Relaxed structures: Mg4S2SeTe

In Mg4S2SeTe, every Mg atom was replaced by Cd or Hg. Each began in the structure of Mg4S2SeTe, and the atoms and the lattice relaxed within its symmetry.

Mg4S2SeTe (P-4m2), relaxed in r2SCAN (VASP):
{"group": "P-4m2", "cell": {"a": 4.206, "c": 11.736}, "sites": [["Mg", "2g", 0, 0.5, 0.3507], ["Mg", "2g", 0, 0.5, 0.8749], ["S", "2f", 0.5, 0.5, 0.2374], ["Se", "1a", 0, 0, 0], ["Te", "1d", 0, 0, 0.5]]}

Mg4S2SeTe (P-4m2), relaxed in revTPSS (VASP):
{"group": "P-4m2", "cell": {"a": 4.228, "c": 11.759}, "sites": [["Mg", "2g", 0, 0.5, 0.3506], ["Mg", "2g", 0, 0.5, 0.8747], ["S", "2f", 0.5, 0.5, 0.2374], ["Se", "1a", 0, 0, 0], ["Te", "1d", 0, 0, 0.5]]}

Mg4S2SeTe (P-4m2), relaxed in LDA (SIESTA):
{"group": "P-4m2", "cell": {"a": 4.199, "c": 11.625}, "sites": [["Mg", "2g", 0, 0.5, 0.3512], ["Mg", "2g", 0, 0.5, 0.8746], ["S", "2f", 0.5, 0.5, 0.2377], ["Se", "1a", 0, 0, 0], ["Te", "1d", 0, 0, 0.5]]}

Cd4S2SeTe (P-4m2), relaxed in r2SCAN (VASP):
{"group": "P-4m2", "cell": {"a": 4.339, "c": 12.141}, "sites": [["Cd", "2g", 0, 0.5, 0.3548], ["Cd", "2g", 0, 0.5, 0.8742], ["S", "2f", 0.5, 0.5, 0.2398], ["Se", "1a", 0, 0, 0], ["Te", "1d", 0, 0, 0.5]]}

Cd4S2SeTe (P-4m2), relaxed in PBEsol (GPAW):
{"group": "P-4m2", "cell": {"a": 4.285, "c": 12.021}, "sites": [["Cd", "2g", 0, 0.5, 0.3551], ["Cd", "2g", 0, 0.5, 0.8739], ["S", "2f", 0.5, 0.5, 0.2403], ["Se", "1a", 0, 0, 0], ["Te", "1d", 0, 0, 0.5]]}

Cd4S2SeTe (P-4m2), relaxed in revTPSS (VASP):
{"group": "P-4m2", "cell": {"a": 4.348, "c": 12.17}, "sites": [["Cd", "2g", 0, 0.5, 0.3555], ["Cd", "2g", 0, 0.5, 0.8743], ["S", "2f", 0.5, 0.5, 0.2402], ["Se", "1a", 0, 0, 0], ["Te", "1d", 0, 0, 0.5]]}

Hg4S2SeTe (P-4m2), relaxed in r2SCAN (VASP):
{"group": "P-4m2", "cell": {"a": 4.371, "c": 12.257}, "sites": [["Hg", "2g", 0, 0.5, 0.3561], ["Hg", "2g", 0, 0.5, 0.874], ["S", "2f", 0.5, 0.5, 0.2406], ["Se", "1a", 0, 0, 0], ["Te", "1d", 0, 0, 0.5]]}

Hg4S2SeTe (P-4m2), relaxed in PBEsol (GPAW):
{"group": "P-4m2", "cell": {"a": 4.333, "c": 12.178}, "sites": [["Hg", "2g", 0, 0.5, 0.3565], ["Hg", "2g", 0, 0.5, 0.8737], ["S", "2f", 0.5, 0.5, 0.241], ["Se", "1a", 0, 0, 0], ["Te", "1d", 0, 0, 0.5]]}

Hg4S2SeTe (P-4m2), relaxed in revTPSS (VASP):
{"group": "P-4m2", "cell": {"a": 4.386, "c": 12.302}, "sites": [["Hg", "2g", 0, 0.5, 0.3573], ["Hg", "2g", 0, 0.5, 0.8741], ["S", "2f", 0.5, 0.5, 0.2411], ["Se", "1a", 0, 0, 0], ["Te", "1d", 0, 0, 0.5]]}

Hg4S2SeTe (P-4m2), relaxed in LDA (SIESTA):
{"group": "P-4m2", "cell": {"a": 4.303, "c": 11.999}, "sites": [["Hg", "2g", 0, 0.5, 0.3544], ["Hg", "2g", 0, 0.5, 0.8725], ["S", "2f", 0.5, 0.5, 0.2406], ["Se", "1a", 0, 0, 0], ["Te", "1d", 0, 0, 0.5]]}
